Relaxed structures: In2CS

The amount of Sn in strained In2CS was varied, by putting it in place of one In atom (4-fold site) in cells of 36, 16 and 8 atoms. In each cell the atoms and the lattice normal to the strained plane relaxed.

Sn substituting for In (4-fold site) in In2CS (P3m1), under +1% of biaxial strain in the (0001) plane (on the ordered crystal's own axes), 5.56% Sn, spin-polarized, relaxed in PBEsol:
{"group": "R3m", "cell": {"a": 11.484, "c": 19.812}, "sites": [["C", "3a", 0, 0, 0.15], ["C", "3a", 0, 0, 0.4835], ["C", "3a", 0, 0, 0.8166], ["C", "18c", 0.0001, 0.3331, 0.4833], ["In", "3a", 0, 0, 0.2588], ["In", "3a", 0, 0, 0.5922], ["In", "9b", 0.1083, 0.5541, 0.4619], ["In", "9b", 0.1109, 0.5555, 0.796], ["In", "9b", 0.111, 0.222, 0.4623], ["In", "18c", 0.0011, 0.3334, 0.2587], ["S", "9b", 0.1046, 0.5523, 0.6581], ["S", "9b", 0.111, 0.222, 0.3237], ["S", "9b", 0.1111, 0.2221, 0.6572], ["Sn", "3a", 0, 0, 0.9253]]}

Sn substituting for In (4-fold site) in In2CS (P3m1), under +1% of biaxial strain in the (0001) plane (on the ordered crystal's own axes), 12.5% Sn, relaxed in PBEsol:
16
Lattice="-3.828 -0.0483 -6.6234 3.828 -0.0483 -6.6234 3.828 -6.6303 -0.0473" pbc="T T T"
S 0 -2.248 -10.854
Sn 3.828 -4.573 -9.596
In 1.922 -1.167 -9.563
C 0 -4.47 -7.411
C 3.828 -4.448 -7.439
C -1.911 -1.158 -7.407
C 1.911 -1.158 -7.407
In 1.91 -5.59 -7.011
In 5.746 -5.59 -7.011
In 0 -2.261 -6.984
In 3.828 -2.242 -6.994
S 2.038 -5.571 -4.311
S 5.618 -5.571 -4.311
S 0 -2.24 -4.224
In 3.828 -4.405 -2.941
In 1.906 -1.119 -2.94

Sn substituting for In (4-fold site) in In2CS (P3m1), under +1% of biaxial strain in the (0001) plane (on the ordered crystal's own axes), 25% Sn, spin-polarized, relaxed in PBEsol:
8
Lattice="3.828 0 0 -1.914 3.3151 0 0 0 13.3593" pbc="T T T"
S 1.914 1.105 2.375
Sn 0 2.21 3.745
C 0 2.21 5.92
In 1.914 1.105 6.391
S 1.914 1.105 9.094
In 0 2.21 10.397
C 0 2.21 12.551
In 1.914 1.105 12.957
